Relaxed structures: Y6BiO12

The amount of S in Y6BiO12 was varied, by putting it in place of one O atom (3-fold site) in cells of 38 and 19 atoms. In each cell the atoms and the lattice relaxed.

Y6BiO12 (R-3), relaxed in r2SCAN:
{"group": "R-3", "cell": {"a": 9.911, "c": 9.341}, "sites": [["Bi", "3a", 0, 0, 0], ["O", "18f", 0.0343, 0.2213, 0.3993], ["O", "18f", 0.0414, 0.2017, 0.8884], ["Y", "18f", 0.0454, 0.2567, 0.6482]]}

Y6BiO12 (R-3), relaxed in PBEsol:
{"group": "R-3", "cell": {"a": 9.861, "c": 9.289}, "sites": [["Bi", "3a", 0, 0, 0], ["O", "18f", 0.0346, 0.2213, 0.3994], ["O", "18f", 0.0425, 0.2039, 0.8883], ["Y", "18f", 0.0453, 0.2569, 0.6476]]}

Y6BiO12 (R-3), relaxed in HSE06:
{"group": "R-3", "cell": {"a": 9.883, "c": 9.32}, "sites": [["Bi", "3a", 0, 0, 0], ["O", "18f", 0.0343, 0.2213, 0.3996], ["O", "18f", 0.0404, 0.2002, 0.8886], ["Y", "18f", 0.0453, 0.2565, 0.6484]]}

S substituting for O (3-fold site) in Y6BiO12 (R-3), 4.17% S, relaxed in r2SCAN:
38
Lattice="-0.0398 -5.8163 -6.38 5.0487 -2.9531 6.4529 -4.7977 -2.8538 6.2985" pbc="T T T"
O -1.231 -7.348 -2.633
O 2.017 -6.091 -2.577
O -0.81 -3.838 -2.534
O 0.849 -7.742 -0.664
O -2.006 -5.483 -0.65
O 1.226 -4.23 -0.534
Y -1.393 -7.599 -0.323
Y -0.856 -3.578 -0.231
Y 2.231 -6.138 -0.104
O 3.324 -8.257 0.99
O -3.559 -7.378 1.115
O 0.677 -1.841 1.12
O -1.014 -7.11 1.98
O -0.682 -4.009 2.129
O 1.82 -6.319 2.302
Y -0.837 -9.333 2.576
O -3.99 -4.778 2.617
Y -2.673 -3.017 2.892
Bi 0.009 -5.672 3.085
Y 3.546 -4.773 3.127
Y 2.762 -8.365 3.439
Y -3.372 -6.864 3.409
Y 0.934 -2.174 3.424
O 1.284 -4.421 4.214
O -1.537 -5.801 4.387
O 0.573 -8.187 4.453
S -0.16 -9.567 5.065
O -2.977 -3.238 5.204
O 3.889 -4.311 5.413
Bi -4.642 -2.996 6.426
Y 1.64 -3.92 6.504
Y -2.073 -5.561 6.581
O -0.668 -3.868 6.819
Y 1.114 -8.001 6.89
O 2.134 -6.046 7.027
O -1.07 -7.526 7.129
O 1.406 -4.033 8.778
O -1.822 -5.515 8.871

S substituting for O (3-fold site) in Y6BiO12 (R-3), 4.17% S, relaxed in PBEsol:
38
Lattice="-0.0392 -5.7874 -6.3468 5.0243 -2.9277 6.4091 -4.7791 -2.8314 6.2585" pbc="T T T"
O -1.222 -7.302 -2.627
O 2.024 -6.064 -2.548
O -0.799 -3.823 -2.523
O 0.832 -7.696 -0.669
O -2.01 -5.448 -0.663
O 1.218 -4.204 -0.535
Y -1.391 -7.555 -0.333
Y -0.858 -3.559 -0.238
Y 2.218 -6.104 -0.114
O 3.284 -8.178 0.948
O -3.535 -7.324 1.109
O 0.675 -1.84 1.114
O -1.033 -7.072 1.956
O -0.677 -3.969 2.109
O 1.827 -6.289 2.282
Y -0.83 -9.277 2.553
O -3.979 -4.747 2.602
Y -2.654 -3 2.869
Bi 0.009 -5.641 3.066
Y 3.527 -4.747 3.098
Y 2.744 -8.309 3.416
Y -3.356 -6.822 3.388
Y 0.933 -2.16 3.406
O 1.293 -4.381 4.187
O 0.566 -8.121 4.399
O -1.549 -5.763 4.364
S -0.167 -9.487 5.039
O -2.946 -3.218 5.161
O 3.854 -4.297 5.372
Bi -4.625 -2.97 6.374
Y -2.071 -5.52 6.542
Y 1.631 -3.888 6.463
Y 1.103 -7.947 6.847
O -0.663 -3.841 6.775
O 2.122 -6.005 6.983
O -1.071 -7.472 7.077
O 1.401 -4.003 8.726
O -1.815 -5.472 8.813

S substituting for O (3-fold site) in Y6BiO12 (R-3), 4.17% S, relaxed in HSE06:
38
Lattice="-0.0365 -5.8038 -6.3544 5.034 -2.9696 6.4453 -4.7757 -2.8618 6.2884" pbc="T T T"
O -1.221 -7.342 -2.616
O 2.008 -6.077 -2.567
O -0.81 -3.827 -2.519
O 0.86 -7.743 -0.651
O -1.982 -5.482 -0.631
O 1.227 -4.224 -0.524
Y -1.381 -7.597 -0.308
Y -0.854 -3.576 -0.227
Y 2.217 -6.129 -0.09
O 3.338 -8.29 1.016
O -3.552 -7.375 1.119
O 0.698 -1.828 1.117
O -0.981 -7.11 1.993
O -0.689 -4.018 2.127
O 1.802 -6.311 2.316
Y -0.825 -9.327 2.589
O -3.965 -4.782 2.616
Y -2.672 -3.008 2.881
Bi 0.009 -5.658 3.078
Y 3.54 -4.779 3.135
Y -3.355 -6.863 3.413
Y 0.94 -2.171 3.418
Y 2.761 -8.382 3.452
O 1.27 -4.421 4.201
O -1.502 -5.823 4.389
O 0.585 -8.246 4.492
S -0.175 -9.609 5.072
O -2.984 -3.208 5.187
O 3.892 -4.325 5.418
Bi -4.618 -3.008 6.422
Y 1.638 -3.934 6.493
Y -2.043 -5.585 6.585
O -0.67 -3.873 6.812
Y 1.12 -8.026 6.885
O 2.122 -6.062 7.014
O -1.059 -7.547 7.132
O 1.405 -4.046 8.76
O -1.8 -5.53 8.863

S substituting for O (3-fold site) in Y6BiO12 (R-3), 8.33% S, relaxed in r2SCAN:
19
Lattice="4.9606 2.8559 3.276 -4.8955 2.9669 3.0711 0.1277 -5.9505 3.2894" pbc="T T T"
Bi -4.781 2.779 3.233
Y -2.197 0.303 3.373
Y 1.547 1.867 3.362
Y 0.986 -2.231 3.598
O -0.751 1.953 3.7
O -1.208 -1.708 3.883
O 2.022 -0.27 3.861
O -4.183 1.123 4.31
O 1.414 -4.619 4.405
O 3.299 2.941 4.457
O -2.946 -3.445 5.34
O -1.067 4.427 5.251
S 4.502 -1.316 5.357
O -1.907 0.235 5.729
O 1.258 1.7 5.722
O 0.942 -2.019 5.846
Y -0.885 2.243 5.875
Y -1.358 -1.921 6.213
Y 2.152 -0.221 6.286

S substituting for O (3-fold site) in Y6BiO12 (R-3), 8.33% S, relaxed in PBEsol:
19
Lattice="4.953 2.846 3.3089 -4.8722 2.946 3.0873 0.129 -5.8203 3.2247" pbc="T T T"
Bi -4.786 2.78 3.228
Y -2.211 0.336 3.361
Y 1.547 1.854 3.394
Y 0.996 -2.157 3.624
O -0.734 1.94 3.705
O -1.193 -1.633 3.869
O 2.073 -0.247 3.891
O -4.256 1.055 4.3
O 1.419 -4.523 4.385
O 3.246 3.043 4.426
O -2.912 -3.382 5.335
S 4.625 -1.113 5.311
O -1.089 4.432 5.263
O -1.932 0.3 5.702
O 1.282 1.7 5.724
O 0.94 -1.922 5.839
Y -0.868 2.244 5.863
Y -1.35 -1.823 6.171
Y 2.222 -0.192 6.284

S substituting for O (3-fold site) in Y6BiO12 (R-3), 8.33% S, relaxed in HSE06:
19
Lattice="4.9547 2.8483 3.3254 -4.8833 2.9624 3.1047 0.1369 -5.8374 3.2402" pbc="T T T"
Bi -4.793 2.788 3.253
Y -2.214 0.335 3.379
Y 1.544 1.859 3.415
Y 0.998 -2.146 3.643
O -0.754 1.957 3.728
O -1.2 -1.635 3.898
O 2.073 -0.243 3.901
O -4.294 1.054 4.311
O 1.413 -4.588 4.411
O 3.29 3.031 4.45
S 4.653 -1.117 5.334
O -1.066 4.467 5.303
O -2.95 -3.381 5.372
O -1.943 0.306 5.742
O 1.281 1.708 5.735
O 0.955 -1.928 5.861
Y -0.871 2.255 5.892
Y -1.352 -1.82 6.205
Y 2.222 -0.181 6.302
